Relaxed structures: ZnSnPSb

In ZnSnPSb, one Sn atom in 8 was replaced by In or Pb. All runs used one cell of 32 atoms, in which the atoms and the lattice relaxed.

ZnSnPSb (I212121), relaxed in r2SCAN:
{"group": "I2_12_12_1", "cell": {"a": 5.957, "b": 5.993, "c": 12.023}, "sites": [["P", "4b", 0.25, 0.4871, 0.5], ["Sb", "4a", 0.2125, 0, 0.75], ["Sn", "4c", 0, 0.25, 0.1174], ["Zn", "4c", 0, 0.25, 0.6047]]}

ZnSnPSb (I212121), relaxed in PBEsol:
{"group": "I2_12_12_1", "cell": {"a": 5.921, "b": 5.955, "c": 11.975}, "sites": [["P", "4b", 0.25, 0.4853, 0.5], ["Sb", "4a", 0.2083, 0, 0.75], ["Sn", "4c", 0, 0.25, 0.1178], ["Zn", "4c", 0, 0.25, 0.6033]]}

ZnSnPSb (I212121), relaxed in r2SCAN+rVV10:
{"group": "I2_12_12_1", "cell": {"a": 5.931, "b": 5.967, "c": 11.968}, "sites": [["P", "4b", 0.25, 0.4867, 0.5], ["Sb", "4a", 0.2115, 0, 0.75], ["Sn", "4c", 0, 0.25, 0.1176], ["Zn", "4c", 0, 0.25, 0.6044]]}

In substituting for Sn in ZnSnPSb (I212121), 1 in 8, relaxed in r2SCAN:
32
Lattice="5.8987 -5.9172 0 5.9483 5.966 0 5.9235 0.0244 12.1535" pbc="T T T"
P 4.426 -2.874 0.005
P 7.408 -0.048 0.005
Zn 5.942 4.481 1.235
Zn 5.917 -1.461 1.271
In 2.968 1.498 1.352
Sn 8.891 1.522 1.431
Sb 10.605 0.041 3.034
Sb 7.178 3.003 3.034
Sb 7.186 -2.949 3.069
Sb 4.648 0.027 3.069
Sn 8.877 -1.428 4.655
Sn 8.906 4.472 4.655
Zn 5.95 1.484 4.804
Zn 11.833 1.56 4.804
P 10.365 -3.007 6.06
P 7.421 0.125 6.111
P 13.317 0.134 6.06
P 10.362 2.919 6.111
Zn 8.867 -4.42 7.303
Zn 8.891 1.522 7.397
Sn 5.917 -1.461 7.498
Sn 11.841 -1.437 7.495
Sb 7.636 -2.952 9.09
Sb 10.154 0.037 9.144
Sb 16.046 0.079 9.09
Sb 7.629 3.007 9.144
Sn 11.82 -4.435 10.734
Sn 11.862 1.562 10.734
Zn 8.855 -1.455 10.883
Zn 14.827 -1.418 10.883
P 7.385 -0.066 12.146
P 10.398 3.11 12.146

In substituting for Sn in ZnSnPSb (I212121), 1 in 8, relaxed in PBEsol:
32
Lattice="5.855 -5.8827 0 5.9057 5.9327 0 5.8803 0.025 12.1051" pbc="T T T"
P 4.394 -2.849 0.006
P 7.354 -0.055 0.006
Zn 5.899 4.456 1.214
Zn 5.874 -1.452 1.253
In 2.946 1.489 1.359
Sn 8.827 1.514 1.432
Sb 10.558 0.044 3.021
Sb 7.096 2.985 3.021
Sb 7.111 -2.931 3.054
Sb 4.637 0.027 3.054
Sn 8.815 -1.418 4.627
Sn 8.839 4.447 4.627
Zn 5.907 1.472 4.799
Zn 11.747 1.556 4.799
P 10.291 -2.997 6.033
P 13.218 0.143 6.033
P 7.369 0.132 6.088
P 10.284 2.897 6.088
Zn 8.801 -4.393 7.252
Zn 8.827 1.514 7.354
Sn 5.874 -1.452 7.476
Sn 11.754 -1.427 7.471
Sb 7.609 -2.935 9.054
Sb 10.055 0.037 9.11
Sb 15.899 0.081 9.054
Sb 7.599 2.992 9.11
Sn 11.731 -4.408 10.684
Sn 11.778 1.554 10.684
Zn 8.791 -1.447 10.857
Zn 14.718 -1.407 10.857
P 7.334 -0.067 12.103
P 10.319 3.096 12.103

In substituting for Sn in ZnSnPSb (I212121), 1 in 8, relaxed in r2SCAN+rVV10:
32
Lattice="5.8706 -5.8892 0 5.922 5.9399 0 5.8963 0.0253 12.106" pbc="T T T"
P 4.406 -2.858 0.005
P 7.374 -0.048 0.005
Zn 5.916 4.461 1.229
Zn 5.89 -1.453 1.263
In 2.955 1.491 1.347
Sn 8.851 1.517 1.426
Sb 10.563 0.044 3.023
Sb 7.139 2.989 3.023
Sb 7.149 -2.935 3.056
Sb 4.631 0.028 3.056
Sn 8.837 -1.419 4.635
Sn 8.865 4.452 4.635
Zn 5.923 1.478 4.789
Zn 11.779 1.556 4.789
P 10.317 -2.993 6.036
P 13.255 0.137 6.036
P 7.388 0.128 6.088
P 10.314 2.906 6.088
Zn 8.825 -4.398 7.267
Zn 8.851 1.517 7.366
Sn 5.89 -1.453 7.471
Sn 11.786 -1.428 7.467
Sb 7.608 -2.939 9.054
Sb 10.102 0.038 9.11
Sb 15.964 0.083 9.054
Sb 7.6 2.995 9.11
Sn 11.763 -4.413 10.69
Sn 11.809 1.558 10.69
Zn 8.815 -1.448 10.843
Zn 14.758 -1.408 10.843
P 7.351 -0.067 12.1
P 10.351 3.1 12.1

Pb substituting for Sn in ZnSnPSb (I212121), 1 in 8, relaxed in r2SCAN:
32
Lattice="5.9669 -5.9962 0 5.9733 6.0025 0 5.9701 0.0031 12.0592" pbc="T T T"
Zn 5.969 -1.497 1.244
Zn 5.973 4.503 1.247
Pb 2.986 1.501 1.441
Sn 8.956 1.505 1.418
Sb 10.672 0.001 3.01
Sb 7.24 3.009 3.01
Sb 7.191 -2.954 3.065
Sb 4.748 -0.039 3.065
Sn 8.953 -1.477 4.626
Sn 8.959 4.486 4.626
Zn 5.988 1.513 4.78
Zn 11.924 1.496 4.78
P 10.449 -3.064 6.024
P 13.43 0.077 6.024
P 7.471 0.095 6.052
P 10.441 2.915 6.052
Zn 8.953 -4.495 7.263
Zn 8.956 1.505 7.325
Sn 5.969 -1.497 7.443
Sn 11.939 -1.494 7.446
Sb 7.694 -3.003 9.018
Sb 16.185 0.015 9.018
Sb 10.235 0.004 9.058
Sb 7.677 3.005 9.058
Sn 11.924 -4.506 10.634
Sn 11.955 1.519 10.634
Zn 8.953 -1.511 10.781
Zn 14.926 -1.476 10.781
P 7.428 -0.116 12.015
P 10.483 3.125 12.015
P 10.443 -2.923 12.056
P 13.436 -0.064 12.056

Pb substituting for Sn in ZnSnPSb (I212121), 1 in 8, relaxed in PBEsol:
32
Lattice="5.9202 -5.9595 0 5.9334 5.9725 0 5.9268 0.0065 12.0148" pbc="T T T"
Zn 5.925 -1.485 1.215
Zn 5.932 4.481 1.227
Pb 2.965 1.495 1.446
Sn 8.892 1.501 1.419
Sb 10.622 0.007 2.999
Sb 7.162 2.995 2.999
Sb 7.105 -2.928 3.056
Sb 4.745 -0.042 3.056
Sn 8.886 -1.462 4.601
Sn 8.897 4.465 4.601
Zn 5.947 1.507 4.779
Zn 11.837 1.496 4.779
P 10.371 -3.05 6
P 7.419 0.109 6.032
P 13.333 0.093 6
P 10.364 2.894 6.032
Zn 8.885 -4.465 7.217
Zn 8.892 1.501 7.285
Sn 5.925 -1.485 7.418
Sn 11.852 -1.478 7.424
Sb 7.665 -2.981 8.984
Sb 10.136 0.01 9.027
Sb 16.039 0.024 8.984
Sb 7.648 2.993 9.027
Sn 11.834 -4.477 10.587
Sn 11.87 1.52 10.587
Zn 8.886 -1.498 10.758
Zn 14.818 -1.459 10.758
P 10.365 -2.894 12.01
P 7.376 -0.119 11.974
P 13.339 -0.063 12.01
P 10.407 3.121 11.974

Pb substituting for Sn in ZnSnPSb (I212121), 1 in 8, relaxed in r2SCAN+rVV10:
32
Lattice="5.9374 -5.9732 0 5.9425 5.9781 0 5.94 0.0025 12.003" pbc="T T T"
Zn 5.939 -1.491 1.233
Zn 5.942 4.484 1.238
Pb 2.971 1.495 1.438
Sn 8.911 1.498 1.415
Sb 7.148 -2.944 3.05
Sb 4.731 -0.039 3.05
Sb 10.625 0 2.996
Sb 7.196 2.996 2.996
Sn 8.908 -1.473 4.601
Sn 8.913 4.468 4.601
Zn 5.958 1.507 4.762
Zn 11.863 1.488 4.762
P 10.397 -3.054 5.995
P 7.433 0.094 6.024
P 13.362 0.076 5.995
P 10.388 2.901 6.024
Zn 8.908 -4.478 7.223
Zn 8.911 1.498 7.286
Sn 5.939 -1.491 7.412
Sn 11.879 -1.489 7.416
Sb 7.664 -2.992 8.976
Sb 10.176 0.003 9.016
Sb 16.095 0.014 8.976
Sb 7.645 2.992 9.016
Sn 11.864 -4.49 10.582
Sn 11.895 1.512 10.582
Zn 8.909 -1.507 10.736
Zn 14.85 -1.471 10.736
P 10.391 -2.912 12.001
P 7.392 -0.117 11.959
P 13.367 -0.066 12.001
P 10.429 3.113 11.959
